Relaxed structures: Rh4Cu5

In Rh4Cu5, a fraction x of the Cu atoms was replaced by Ag. Every composition used one cell of 9 atoms with 5 of these sites, and the atoms and the lattice relaxed.

Rh4Cu5 (I4/mmm), relaxed in r2SCAN (VASP):
{"group": "I4/mmm", "cell": {"a": 7.87, "c": 3.684}, "sites": [["Cu", "2a", 0, 0, 0], ["Cu", "8i", 0, 0.3375, 0], ["Rh", "8h", 0.1663, 0.1663, 0.5]]}

Rh4Cu5 (I4/mmm), relaxed in PBEsol (VASP):
{"group": "I4/mmm", "cell": {"a": 7.823, "c": 3.667}, "sites": [["Cu", "2a", 0, 0, 0], ["Cu", "8i", 0, 0.337, 0], ["Rh", "8h", 0.1663, 0.1663, 0.5]]}

Rh4Cu5 (I4/mmm), relaxed in LDA (GPAW):
{"group": "I4/mmm", "cell": {"a": 7.769, "c": 3.634}, "sites": [["Cu", "2a", 0, 0, 0], ["Cu", "8i", 0, 0.3376, 0], ["Rh", "8h", 0.1663, 0.1663, 0.5]]}

Rh4Cu2Ag3 (Immm), relaxed in PBEsol (VASP):
{"group": "Immm", "cell": {"a": 3.803, "b": 8.083, "c": 8.259}, "sites": [["Ag", "2a", 0, 0, 0], ["Ag", "4g", 0, 0.3372, 0], ["Cu", "4i", 0, 0, 0.3268], ["Rh", "8l", 0, 0.3347, 0.327]]}

Rh4Cu2Ag3 (Immm), relaxed in LDA (GPAW):
{"group": "Immm", "cell": {"a": 3.769, "b": 8.024, "c": 8.206}, "sites": [["Ag", "2a", 0, 0, 0], ["Ag", "4g", 0, 0.3373, 0], ["Cu", "4i", 0, 0, 0.3274], ["Rh", "8l", 0, 0.3347, 0.3267]]}

Rh4CuAg4 (Imm2), relaxed in PBEsol (VASP):
{"group": "Imm2", "cell": {"a": 3.907, "b": 8.176, "c": 8.239}, "sites": [["Ag", "2a", 0, 0, 0.3335], ["Ag", "2a", 0, 0, 0.9997], ["Ag", "4d", 0, 0.334, 0.0008], ["Cu", "2a", 0, 0, 0.6759], ["Rh", "4d", 0, 0.327, 0.6664], ["Rh", "4d", 0, 0.34, 0.3282]]}

Rh4Ag5 (I4/mmm), relaxed in PBEsol (VASP):
{"group": "I4/mmm", "cell": {"a": 8.271, "c": 3.98}, "sites": [["Ag", "2a", 0, 0, 0], ["Ag", "8i", 0, 0.3306, 0], ["Rh", "8h", 0.1654, 0.1654, 0.5]]}
